Relaxed structures: Se

The amount of Cu in Se was varied, by putting it in place of one Se atom in cells of 27, 18 and 9 atoms. In each cell the atoms and the lattice relaxed.

Cu substituting for Se in Se (P3121), 3.7% Cu, relaxed in r2SCAN+rVV10:
27
Lattice="0 -7.5442 -5.0586 6.2197 3.7034 -4.9575 6.2197 -3.7034 4.9575" pbc="T T T"
Se 5.987 -3.023 -6.831
Se 5.81 -4.561 -5.083
Se 1.554 -4.746 -4.981
Se 9.796 -4.709 -5.025
Se 7.733 -0.924 -5.008
Se 5.987 2.916 -4.816
Cu 1.466 -7.529 -3.395
Se 5.122 -7.529 -3.395
Se 9.289 -7.529 -3.395
Se 3.005 -3.78 -3.358
Se 11.255 -3.741 -3.384
Se 7.207 -3.742 -3.301
Se 5.035 -0.069 -3.304
Se 9.225 -0.03 -3.331
Se 3.461 -6.77 -1.828
Se 7.784 -6.733 -1.711
Se 1.514 -2.887 -1.681
Se 5.673 -2.886 -1.672
Se 9.872 -2.87 -1.663
Se 3.576 0.899 -1.664
Se 7.774 0.936 -1.708
Se 5.673 -4.627 -0.06
Se 9.872 -4.643 -0.068
Se 7.784 -0.781 -0.02
Se 3.461 -0.743 0.097
Se 7.207 -3.771 1.57
Se 5.81 -2.953 3.352

Cu substituting for Se in Se (P3121), 3.7% Cu, relaxed in rVV10:
27
Lattice="0 -7.4235 -5.1543 6.2094 3.6725 -5.0935 6.2094 -3.6725 5.0935" pbc="T T T"
Se 5.901 -2.909 -6.958
Se 5.747 -4.545 -5.195
Se 1.538 -4.65 -5.111
Se 9.779 -4.654 -5.147
Se 7.694 -0.939 -5.143
Se 5.901 2.848 -4.974
Cu 1.391 -7.415 -3.45
Se 5.181 -7.415 -3.45
Se 9.352 -7.415 -3.45
Se 3.049 -3.704 -3.434
Se 7.232 -3.697 -3.393
Se 11.306 -3.694 -3.45
Se 5.097 -0.04 -3.389
Se 9.258 -0.03 -3.405
Se 3.472 -6.607 -1.849
Se 7.77 -6.547 -1.749
Se 1.485 -2.795 -1.696
Se 5.654 -2.806 -1.702
Se 9.828 -2.805 -1.704
Se 3.57 0.921 -1.692
Se 7.747 0.917 -1.728
Se 5.654 -4.6 -0.043
Se 9.828 -4.601 -0.041
Se 7.77 -0.859 0.004
Se 3.472 -0.799 0.104
Se 7.232 -3.709 1.648
Se 5.747 -2.861 3.449

Cu substituting for Se in Se (P3121), 5.56% Cu, relaxed in r2SCAN+rVV10:
18
Lattice="0 7.4836 0.1214 -6.1459 -3.7418 -0.0607 0 0.1642 9.9576" pbc="T T T"
Se -4.582 -0.918 0.065
Se -2.721 3.022 0.151
Se -0.259 6.693 0.284
Se -3.049 0.027 1.66
Cu -4.69 3.769 1.72
Se -1.068 3.769 1.72
Se -0.259 0.846 3.157
Se -4.582 0.972 3.255
Se -2.721 4.517 3.289
Se -4.681 -0.756 4.924
Se -2.64 2.855 5.033
Se -0.469 6.785 5.008
Se -3.245 0.109 6.638
Se -5.17 3.851 6.699
Se -1.242 3.851 6.699
Se -0.469 0.918 8.39
Se -4.681 0.975 8.353
Se -2.64 4.847 8.365

Cu substituting for Se in Se (P3121), 5.56% Cu, relaxed in rVV10:
18
Lattice="0 7.377 0.0738 -6.1442 -3.6885 -0.0369 0 0.0945 10.2073" pbc="T T T"
Se -4.598 -0.902 0.038
Se -2.709 2.912 0.136
Se -0.317 6.554 0.209
Se -2.989 0.016 1.701
Cu -4.738 3.704 1.738
Se -0.993 3.704 1.738
Se -0.317 0.854 3.267
Se -2.709 4.497 3.34
Se -4.598 0.934 3.365
Se -4.688 -0.862 5.067
Se -2.654 2.771 5.132
Se -0.508 6.584 5.086
Se -3.173 0.063 6.805
Se -5.141 3.751 6.842
Se -1.168 3.751 6.842
Se -4.688 0.988 8.543
Se -0.508 0.919 8.598
Se -2.654 4.732 8.551

Cu substituting for Se in Se (P3121), 11.1% Cu, relaxed in r2SCAN+rVV10:
9
Lattice="1.8 -4.3962 -5.0871 -3.7483 -0.2655 -4.9225 1.6717 3.6537 -4.5477" pbc="T T T"
Se -0.745 -0.096 -11.453
Se -0.822 -1.725 -9.692
Se 1.103 -0.548 -8.014
Cu -0.828 3.476 -7.829
Se 1.049 -3.655 -6.763
Se -0.702 0.63 -6.507
Se -0.78 -0.999 -4.745
Se 1.174 2.821 -4.512
Se 1.117 -0.283 -3.262

Cu substituting for Se in Se (P3121), 11.1% Cu, relaxed in rVV10:
9
Lattice="1.8487 -4.1299 -5.1468 -3.8379 -0.1619 -5.0518 1.7755 3.6798 -4.7941" pbc="T T T"
Se -0.694 0.286 -11.797
Se -0.768 -1.406 -9.997
Se 1.16 -0.345 -8.284
Cu -0.784 3.571 -8.162
Se 1.087 -3.335 -6.858
Se -0.722 0.742 -6.68
Se -0.797 -0.951 -4.88
Se 1.26 2.828 -4.766
Se 1.179 -0.159 -3.34
